Relaxed structures: ScCo2In

In ScCo2In, a fraction x of the In atoms was replaced by Cd. Every composition used one cell of 12 atoms with 3 of these sites, and the atoms and the lattice relaxed.

ScCo2In (Cmmm), relaxed in r2SCAN:
{"group": "Cmmm", "cell": {"a": 6.003, "b": 6.005, "c": 3.24}, "sites": [["Co", "4f", 0.25, 0.25, 0.5], ["In", "2b", 0, 0.5, 0], ["Sc", "2a", 0, 0, 0]]}

ScCo2In (Cmmm), relaxed in PBEsol:
{"group": "Cmmm", "cell": {"a": 5.945, "b": 5.947, "c": 3.238}, "sites": [["Co", "4f", 0.25, 0.25, 0.5], ["In", "2b", 0, 0.5, 0], ["Sc", "2a", 0, 0, 0]]}

ScCo2In (Cmmm), relaxed in r2SCAN+rVV10:
{"group": "Cmmm", "cell": {"a": 5.982, "b": 5.983, "c": 3.227}, "sites": [["Co", "4f", 0.25, 0.25, 0.5], ["In", "2b", 0, 0.5, 0], ["Sc", "2a", 0, 0, 0]]}

ScCo2In (Cmmm), relaxed in HSE06:
{"group": "Cmmm", "cell": {"a": 6.053, "b": 6.055, "c": 3.172}, "sites": [["Co", "4f", 0.25, 0.25, 0.5], ["In", "2b", 0, 0.5, 0], ["Sc", "2a", 0, 0, 0]]}

Sc3Co6CdIn2 (C2/m), relaxed in PBEsol:
{"group": "C2/m", "cell": {"a": 8.787, "b": 5.933, "c": 6.756, "beta": 103.8}, "sites": [["Cd", "2c", 0, 0, 0.5], ["Co", "4f", 0.25, 0.25, 0.5], ["Co", "8j", 0.0845, 0.2518, 0.8354], ["In", "4i", 0.1684, 0.5, 0.1684], ["Sc", "2d", 0, 0.5, 0.5], ["Sc", "4i", 0.165, 0, 0.1691]]}

Sc3Co6CdIn2 (C2/m), relaxed in r2SCAN+rVV10:
{"group": "C2/m", "cell": {"a": 8.781, "b": 5.988, "c": 6.792, "beta": 104.79}, "sites": [["Cd", "2c", 0, 0, 0.5], ["Co", "4f", 0.25, 0.25, 0.5], ["Co", "8j", 0.0845, 0.252, 0.8357], ["In", "4i", 0.1687, 0.5, 0.1688], ["Sc", "2d", 0, 0.5, 0.5], ["Sc", "4i", 0.1651, 0, 0.169]]}

Sc3Co6CdIn2 (C2/m), relaxed in HSE06:
{"group": "C2/m", "cell": {"a": 8.759, "b": 6.068, "c": 6.84, "beta": 106.33}, "sites": [["Cd", "2c", 0, 0, 0.5], ["Co", "4f", 0.25, 0.25, 0.5], ["Co", "8j", 0.0842, 0.2536, 0.837], ["In", "4i", 0.1704, 0.5, 0.1703], ["Sc", "2d", 0, 0.5, 0.5], ["Sc", "4i", 0.1652, 0, 0.1688]]}

Sc3Co6Cd2In (C2/m), spin-polarized, relaxed in PBEsol:
{"group": "C2/m", "cell": {"a": 8.791, "b": 5.914, "c": 6.746, "beta": 103.44}, "sites": [["Cd", "4i", 0.1651, 0, 0.6648], ["Co", "4e", 0.25, 0.25, 0], ["Co", "8j", 0.0821, 0.2517, 0.3313], ["In", "2b", 0, 0.5, 0], ["Sc", "2a", 0, 0, 0], ["Sc", "4i", 0.1682, 0.5, 0.6643]]}

ScCo2Cd (C2/m), spin-polarized, relaxed in r2SCAN:
{"group": "C2/m", "cell": {"a": 6.063, "b": 6.065, "c": 3.303, "beta": 90.1}, "sites": [["Cd", "2b", 0, 0.5, 0], ["Co", "4f", 0.25, 0.25, 0.5], ["Sc", "2a", 0, 0, 0]]}

ScCo2Cd (started in C2/m), spin-polarized, relaxed in PBEsol:
{"group": "Cmmm", "cell": {"a": 5.864, "b": 5.865, "c": 3.301}, "sites": [["Cd", "2b", 0, 0.5, 0], ["Co", "4f", 0.25, 0.25, 0.5], ["Sc", "2a", 0, 0, 0]]}

ScCo2Cd (C2/m), spin-polarized, relaxed in r2SCAN+rVV10:
{"group": "C2/m", "cell": {"a": 6.034, "b": 6.036, "c": 3.285, "beta": 90.08}, "sites": [["Cd", "2b", 0, 0.5, 0], ["Co", "4f", 0.25, 0.25, 0.5], ["Sc", "2a", 0, 0, 0]]}
